Computed properties of CaMg7Sn4 (P-43m)

CaMg7Sn4 was built from Mg2Si (Fm-3m) by replacing 12.5% of the Mg by Ca in an ordered pattern, then replacing Si by Sn.

Method
VASP relaxed the cell in PBE, with PBE PAW potentials (Mg, Ca_sv, Sn_d), a 500 eV cutoff, Gaussian smearing of 0.02 eV. A copy was also relaxed with the machine-learned potential PET-OMAD-S+D3(BJ).

Computing times, on virtual CPUs of a shared server
Method | k-points | One run
PBE (VASP) | 4×4×4 | 2.2 min on 1 CPU
r2SCAN (VASP) | 4×4×4 | 3.1 min on 1 CPU
PET-OMAD-S+D3(BJ) | n/a | under 1 s on 1 CPU
One run is the wall time to compute the 12-atom cell from scratch, at fixed geometry with those k-points, plus any analysis of its bands, orbitals and charges, which differs between methods.

Properties
Method | Formation energy (eV/atom) | Volume per atom (Å³) | Bulk modulus (GPa) | Highest TO phonon at Γ (cm⁻¹)
PBE | −0.237 | 27.50 | n/a | 264
PET-OMAD-S+D3(BJ) | −0.274 | 25.44 | 45 | 264

It has no band gap in PBE.

Stability
At 0 K, PBE finds no imaginary vibration at the zone centre.

Structure
The crystal is cubic (P-43m). Its primitive cell in JSON:
{"lattice_angstrom": [[6.91, 0.0, 0.0], [0.0, 6.91, 0.0], [0.0, 0.0, 6.91]], "species": ["Ca", "Mg", "Mg", "Mg", "Mg", "Mg", "Mg", "Mg", "Sn", "Sn", "Sn", "Sn"], "fractional": [[0.25, 0.25, 0.25], [0.75, 0.75, 0.25], [0.25, 0.75, 0.75], [0.75, 0.25, 0.75], [0.75, 0.75, 0.75], [0.25, 0.25, 0.75], [0.75, 0.25, 0.25], [0.25, 0.75, 0.25], [0.9943, 0.9943, 0.9943], [0.5057, 0.5057, 0.9943], [0.9943, 0.5057, 0.5057], [0.5057, 0.9943, 0.5057]]}